Computed properties of W2SnS5Te (Cm)

The starting structure is that of WS2 (R3m), with 1/6 of the S replaced by Te and 1/3 of the W replaced by Sn in one ordered arrangement.

Method
We optimised the atoms and lattice with plane-wave HSE06+D3 in VASP, keeping the symmetry. For comparison we relaxed it with r2SCAN+D3(BJ) (VASP).

Computing times, on virtual CPUs of a shared AMD EPYC server
Method | k-points | One run
HSE06+D3 (VASP) | 5×2×5 | 28 min on 16 CPUs
r2SCAN+D3(BJ) (VASP) | 8×4×8 | 4.3 min on 2 CPUs
r2SCAN+rVV10 (VASP) | 8×4×8 | 6.4 min on 1 CPU
HLE17 (VASP) | 8×4×8 | 13 min on 1 CPU
Hartree-Fock (VASP) | 5×2×5 | 21 min on 16 CPUs
One run is the wall time to compute the 9-atom cell from scratch, at fixed geometry with those k-points, plus any analysis of its bands, orbitals and charges, which differs between methods. Semilocal runs correct the energies, forces and stresses of HSE06+D3 (VASP) for a coarse k-mesh, and a single run's time leaves them out.

Spin-orbit coupling is left out of the properties listed below, though the crystal holds Te and W. The formation energy's elemental references include the S8 molecule. HSE06+D3 (VASP): In tests on layered crystals, this functional mostly had a layer's own lattice within 1%, but put the layers 2 to 3% too far apart. The HSE06+D3 k-mesh is coarse, which can put its gap about 0.05 eV off.

Structure
data_W2SnS5Te
_symmetry_space_group_name_H-M 'Cm'
_symmetry_Int_Tables_number 8
_cell_length_a 17.575
_cell_length_b 3.313
_cell_length_c 7.179
_cell_angle_alpha 90
_cell_angle_beta 110.44
_cell_angle_gamma 90
loop_
_atom_site_label
_atom_site_fract_x
_atom_site_fract_y
_atom_site_fract_z
S1 0.6004 0 0.9765
S2 0.4955 0 0.2526
S3 0.9688 0 0.654
S4 0.8571 0 0.9179
S5 0.1537 0 0.5758
Sn1 0.3637 0 0.6638
Te1 0.2525 0 0.2683
W1 0.6367 0 0.3264
W2 0.0091 0 0.0213

Properties
Band gap (eV): HSE06+D3 gives 0.83, r2SCAN+D3(BJ) gives 0.40
Formation energy (eV/atom): r2SCAN+D3(BJ) gives −0.504
Volume per atom (Å³): HSE06+D3 gives 21.76, r2SCAN+D3(BJ) gives 21.60

In HSE06+D3 the gap is indirect. Hartree-Fock typically makes a semiconductor's gap 5.9 eV too wide. Hartree-Fock in the program VASP disagrees on the band gap, giving 6.04 eV. Local-orbital vdW-DF2 in the program SIESTA has no result, as it relaxes the crystal to another structure.

Stability
At 0 K, the machine-learned potential PET-MAD-S 1.6+D3(BJ) finds no imaginary vibration in a supercell of 36 atoms.